Relaxed structures: Mn2FeGa

In Mn2FeGa, every Fe atom was replaced by Co or Ru. Each began in the structure of Mn2FeGa, and the atoms and the lattice relaxed within its symmetry.

Mn2FeGa (P4/mmm), spin-polarized, relaxed in WC (GPAW):
{"group": "P4/mmm", "cell": {"a": 3.834, "c": 3.209}, "sites": [["Fe", "1a", 0, 0, 0], ["Ga", "1c", 0.5, 0.5, 0], ["Mn", "2e", 0, 0.5, 0.5]]}

Mn2FeGa (P4/mmm), spin-polarized, relaxed in MS2 (VASP):
{"group": "P4/mmm", "cell": {"a": 3.791, "c": 3.31}, "sites": [["Fe", "1a", 0, 0, 0], ["Ga", "1c", 0.5, 0.5, 0], ["Mn", "2e", 0, 0.5, 0.5]]}

Mn2FeGa (P4/mmm), spin-polarized, relaxed in MS-B86bl (VASP):
{"group": "P4/mmm", "cell": {"a": 3.848, "c": 3.314}, "sites": [["Fe", "1a", 0, 0, 0], ["Ga", "1c", 0.5, 0.5, 0], ["Mn", "2e", 0, 0.5, 0.5]]}

Mn2CoGa (P4/mmm), spin-polarized, relaxed in MS2 (VASP):
{"group": "P4/mmm", "cell": {"a": 3.918, "c": 3.268}, "sites": [["Co", "1a", 0, 0, 0], ["Ga", "1c", 0.5, 0.5, 0], ["Mn", "2e", 0, 0.5, 0.5]]}

Mn2CoGa (P4/mmm), spin-polarized, relaxed in MS-B86bl (VASP):
{"group": "P4/mmm", "cell": {"a": 3.947, "c": 3.294}, "sites": [["Co", "1a", 0, 0, 0], ["Ga", "1c", 0.5, 0.5, 0], ["Mn", "2e", 0, 0.5, 0.5]]}

Mn2RuGa (P4/mmm), spin-polarized, not the ground state, relaxed in WC (GPAW):
{"group": "P4/mmm", "cell": {"a": 3.63, "c": 3.854}, "sites": [["Ga", "1c", 0.5, 0.5, 0], ["Mn", "2e", 0, 0.5, 0.5], ["Ru", "1a", 0, 0, 0]]}

Mn2RuGa (P4/mmm), spin-polarized, not the ground state, relaxed in MS2 (VASP):
{"group": "P4/mmm", "cell": {"a": 3.6, "c": 3.895}, "sites": [["Ga", "1c", 0.5, 0.5, 0], ["Mn", "2e", 0, 0.5, 0.5], ["Ru", "1a", 0, 0, 0]]}

Mn2RuGa (P4/mmm), spin-polarized, not the ground state, relaxed in MS-B86bl (VASP):
{"group": "P4/mmm", "cell": {"a": 3.663, "c": 3.882}, "sites": [["Ga", "1c", 0.5, 0.5, 0], ["Mn", "2e", 0, 0.5, 0.5], ["Ru", "1a", 0, 0, 0]]}

Mn2RuGa (P4/mmm), held on the lattice of Mn2FeGa, spin-polarized, relaxed in PBEsol (VASP):
{"group": "P4/mmm", "cell": {"a": 3.816, "c": 3.186}, "sites": [["Ga", "1c", 0.5, 0.5, 0], ["Mn", "2e", 0, 0.5, 0.5], ["Ru", "1a", 0, 0, 0]]}

Mn2RuGa (P4/mmm), held on the lattice of Mn2FeGa, spin-polarized, relaxed in MS2 (VASP):
{"group": "P4/mmm", "cell": {"a": 3.79, "c": 3.31}, "sites": [["Ga", "1c", 0.5, 0.5, 0], ["Mn", "2e", 0, 0.5, 0.5], ["Ru", "1a", 0, 0, 0]]}

Mn2RuGa (P4/mmm), held on the lattice of Mn2FeGa, spin-polarized, relaxed in MS-B86bl (VASP) (doubtful):
{"group": "P4/mmm", "cell": {"a": 3.848, "c": 3.314}, "sites": [["Ga", "1c", 0.5, 0.5, 0], ["Mn", "2e", 0, 0.5, 0.5], ["Ru", "1a", 0, 0, 0]]}
